Relaxed structures: TiSn2PtS8

Hydrostatic pressure was applied to TiSn2PtS8. The atoms and the lattice relaxed at each pressure.

TiSn2PtS8 (Cm), at 1 GPa, relaxed in r2SCAN+rVV10 (VASP):
{"group": "Cm", "cell": {"a": 23.127, "b": 3.566, "c": 6.214, "beta": 105.23}, "sites": [["Pt", "2a", 0.0003, 0, 0.9989], ["S", "2a", 0.0588, 0.5, 0.9075], ["S", "2a", 0.0629, 0, 0.3727], ["S", "2a", 0.1862, 0, 0.8424], ["S", "2a", 0.1865, 0.5, 0.3616], ["S", "2a", 0.3114, 0, 0.6646], ["S", "2a", 0.3149, 0.5, 0.1373], ["S", "2a", 0.4374, 0.5, 0.6254], ["S", "2a", 0.4418, 0, 0.0904], ["Sn", "2a", 0.0001, 0.5, 0.4994], ["Sn", "2a", 0.2514, 0, 0.2525], ["Ti", "2a", 0.2483, 0.5, 0.7473]]}

TiSn2PtS8 (Cm), at 1 GPa, relaxed in rev-vdW-DF2 (VASP):
{"group": "Cm", "cell": {"a": 22.513, "b": 3.585, "c": 6.273, "beta": 106.06}, "sites": [["Pt", "2a", 0.0001, 0, 0.9976], ["S", "2a", 0.0607, 0.5, 0.9099], ["S", "2a", 0.0648, 0, 0.3729], ["S", "2a", 0.184, 0, 0.8409], ["S", "2a", 0.1849, 0.5, 0.3653], ["S", "2a", 0.3132, 0, 0.6701], ["S", "2a", 0.3179, 0.5, 0.1337], ["S", "2a", 0.4348, 0.5, 0.6229], ["S", "2a", 0.4397, 0, 0.0853], ["Sn", "2a", 0.2526, 0, 0.255], ["Sn", "2a", 0.4998, 0, 0.4984], ["Ti", "2a", 0.2476, 0.5, 0.748]]}

TiSn2PtS8 (Cm), at 2 GPa, relaxed in r2SCAN+rVV10 (VASP):
{"group": "Cm", "cell": {"a": 22.717, "b": 3.557, "c": 6.199, "beta": 105.49}, "sites": [["Pt", "2a", 0.0002, 0, 0.9989], ["S", "2a", 0.0599, 0.5, 0.9084], ["S", "2a", 0.0639, 0, 0.374], ["S", "2a", 0.185, 0, 0.8415], ["S", "2a", 0.1856, 0.5, 0.3606], ["S", "2a", 0.3124, 0, 0.6659], ["S", "2a", 0.3164, 0.5, 0.1379], ["S", "2a", 0.4362, 0.5, 0.6239], ["S", "2a", 0.4407, 0, 0.0896], ["Sn", "2a", 0, 0.5, 0.4995], ["Sn", "2a", 0.2517, 0, 0.2525], ["Ti", "2a", 0.2482, 0.5, 0.7472]]}

TiSn2PtS8 (Cm), at 2 GPa, relaxed in rev-vdW-DF2 (VASP):
{"group": "Cm", "cell": {"a": 22.166, "b": 3.575, "c": 6.257, "beta": 106.28}, "sites": [["Pt", "2a", 0.0001, 0, 0.9975], ["S", "2a", 0.0617, 0.5, 0.9106], ["S", "2a", 0.0658, 0, 0.374], ["S", "2a", 0.1827, 0, 0.8397], ["S", "2a", 0.184, 0.5, 0.3642], ["S", "2a", 0.3141, 0, 0.6713], ["S", "2a", 0.3192, 0.5, 0.1345], ["S", "2a", 0.4337, 0.5, 0.6215], ["S", "2a", 0.4387, 0, 0.0848], ["Sn", "2a", 0.2528, 0, 0.2549], ["Sn", "2a", 0.4997, 0, 0.4985], ["Ti", "2a", 0.2475, 0.5, 0.7483]]}

TiSn2PtS8 (Cm), at 4 GPa, relaxed in r2SCAN+rVV10 (VASP):
{"group": "Cm", "cell": {"a": 22.05, "b": 3.542, "c": 6.183, "beta": 106.13}, "sites": [["Pt", "2a", 0.0001, 0, 0.9985], ["S", "2a", 0.0617, 0.5, 0.9101], ["S", "2a", 0.0655, 0, 0.3766], ["S", "2a", 0.1828, 0, 0.8406], ["S", "2a", 0.1843, 0.5, 0.3608], ["S", "2a", 0.3142, 0, 0.6677], ["S", "2a", 0.3188, 0.5, 0.1375], ["S", "2a", 0.434, 0.5, 0.6208], ["S", "2a", 0.4387, 0, 0.0871], ["Sn", "2a", 0.2522, 0, 0.253], ["Sn", "2a", 0.4998, 0, 0.4993], ["Ti", "2a", 0.2481, 0.5, 0.748]]}

TiSn2PtS8 (Cm), at 4 GPa, relaxed in rev-vdW-DF2 (VASP):
{"group": "Cm", "cell": {"a": 21.645, "b": 3.557, "c": 6.226, "beta": 106.6}, "sites": [["Pt", "2a", 0, 0, 0.9974], ["S", "2a", 0.0633, 0.5, 0.9117], ["S", "2a", 0.0673, 0, 0.3758], ["S", "2a", 0.1808, 0, 0.8378], ["S", "2a", 0.1827, 0.5, 0.3626], ["S", "2a", 0.3153, 0, 0.6729], ["S", "2a", 0.3211, 0.5, 0.1359], ["S", "2a", 0.432, 0.5, 0.6195], ["S", "2a", 0.4372, 0, 0.0841], ["Sn", "2a", 0.2529, 0, 0.2546], ["Sn", "2a", 0.4997, 0, 0.4988], ["Ti", "2a", 0.2475, 0.5, 0.7491]]}
